Relaxed structures: TaNb3Mo4

In TaNb3Mo4, every Nb atom was replaced by Ti or W. Each began in the structure of TaNb3Mo4, and the atoms and the lattice relaxed within its symmetry.

TaNb3Mo4 (Pmmm), relaxed in HSE12s (our DFT code):
{"group": "Pmmm", "cell": {"a": 3.207, "b": 4.527, "c": 9.049}, "sites": [["Mo", "1f", 0.5, 0.5, 0], ["Mo", "1h", 0.5, 0.5, 0.5], ["Mo", "2s", 0.5, 0, 0.2509], ["Nb", "1c", 0, 0, 0.5], ["Nb", "2r", 0, 0.5, 0.2493], ["Ta", "1a", 0, 0, 0]]}

TaTi3Mo4 (Pmmm), relaxed in HSE06 (our DFT code):
{"group": "Pmmm", "cell": {"a": 3.165, "b": 4.453, "c": 8.976}, "sites": [["Mo", "1f", 0.5, 0.5, 0], ["Mo", "1h", 0.5, 0.5, 0.5], ["Mo", "2s", 0.5, 0, 0.254], ["Ta", "1a", 0, 0, 0], ["Ti", "1c", 0, 0, 0.5], ["Ti", "2r", 0, 0.5, 0.2585]]}

TaTi3Mo4 (Pmmm), relaxed in HSE12s (our DFT code):
{"group": "Pmmm", "cell": {"a": 3.165, "b": 4.453, "c": 8.957}, "sites": [["Mo", "1f", 0.5, 0.5, 0], ["Mo", "1h", 0.5, 0.5, 0.5], ["Mo", "2s", 0.5, 0, 0.2537], ["Ta", "1a", 0, 0, 0], ["Ti", "1c", 0, 0, 0.5], ["Ti", "2r", 0, 0.5, 0.259]]}

TaW3Mo4 (Pmmm), relaxed in SCAN+rVV10 (VASP):
{"group": "Pmmm", "cell": {"a": 3.159, "b": 4.464, "c": 8.933}, "sites": [["Mo", "1f", 0.5, 0.5, 0], ["Mo", "1h", 0.5, 0.5, 0.5], ["Mo", "2s", 0.5, 0, 0.2543], ["Ta", "1a", 0, 0, 0], ["W", "1c", 0, 0, 0.5], ["W", "2r", 0, 0.5, 0.251]]}

TaW3Mo4 (Pmmm), relaxed in HSE12s (our DFT code):
{"group": "Pmmm", "cell": {"a": 3.157, "b": 4.464, "c": 8.952}, "sites": [["Mo", "1f", 0.5, 0.5, 0], ["Mo", "1h", 0.5, 0.5, 0.5], ["Mo", "2s", 0.5, 0, 0.2553], ["Ta", "1a", 0, 0, 0], ["W", "1c", 0, 0, 0.5], ["W", "2r", 0, 0.5, 0.2512]]}

TaW3Mo4 (Pmmm), held on the lattice of TaNb3Mo4, relaxed in r2SCAN (our DFT code):
{"group": "Pmmm", "cell": {"a": 3.218, "b": 4.551, "c": 9.101}, "sites": [["Mo", "1f", 0.5, 0.5, 0], ["Mo", "1h", 0.5, 0.5, 0.5], ["Mo", "2s", 0.5, 0, 0.2552], ["Ta", "1a", 0, 0, 0], ["W", "1c", 0, 0, 0.5], ["W", "2r", 0, 0.5, 0.2513]]}

TaW3Mo4 (Pmmm), held on the lattice of TaNb3Mo4, relaxed in PBEsol (our DFT code):
{"group": "Pmmm", "cell": {"a": 3.194, "b": 4.518, "c": 9.035}, "sites": [["Mo", "1f", 0.5, 0.5, 0], ["Mo", "1h", 0.5, 0.5, 0.5], ["Mo", "2s", 0.5, 0, 0.2548], ["Ta", "1a", 0, 0, 0], ["W", "1c", 0, 0, 0.5], ["W", "2r", 0, 0.5, 0.2512]]}

TaW3Mo4 (Pmmm), held on the lattice of TaNb3Mo4, relaxed in HSE06 (our DFT code):
{"group": "Pmmm", "cell": {"a": 3.209, "b": 4.534, "c": 9.056}, "sites": [["Mo", "1f", 0.5, 0.5, 0], ["Mo", "1h", 0.5, 0.5, 0.5], ["Mo", "2s", 0.5, 0, 0.2556], ["Ta", "1a", 0, 0, 0], ["W", "1c", 0, 0, 0.5], ["W", "2r", 0, 0.5, 0.2514]]}

TaW3Mo4 (Pmmm), held on the lattice of TaNb3Mo4, relaxed in HSE12s (our DFT code):
{"group": "Pmmm", "cell": {"a": 3.206, "b": 4.528, "c": 9.048}, "sites": [["Mo", "1f", 0.5, 0.5, 0], ["Mo", "1h", 0.5, 0.5, 0.5], ["Mo", "2s", 0.5, 0, 0.2558], ["Ta", "1a", 0, 0, 0], ["W", "1c", 0, 0, 0.5], ["W", "2r", 0, 0.5, 0.2514]]}
